Relaxed structures: Co2Ni3Si10

In Co2Ni3Si10, every Ni atom was replaced by Ru, Pd or Pt. Each began in the structure of Co2Ni3Si10, and the atoms and the lattice relaxed within its symmetry.

Co2Pd3Si10 (I4/mmm), held on the lattice of Co2Ni3Si10, relaxed in PBEsol:
{"group": "I4/mmm", "cell": {"a": 3.779, "c": 26.701}, "sites": [["Co", "4e", 0, 0, 0.2969], ["Pd", "2b", 0, 0, 0.5], ["Pd", "4e", 0, 0, 0.1054], ["Si", "4d", 0, 0.5, 0.25], ["Si", "8g", 0, 0.5, 0.0533], ["Si", "8g", 0, 0.5, 0.1592]]}
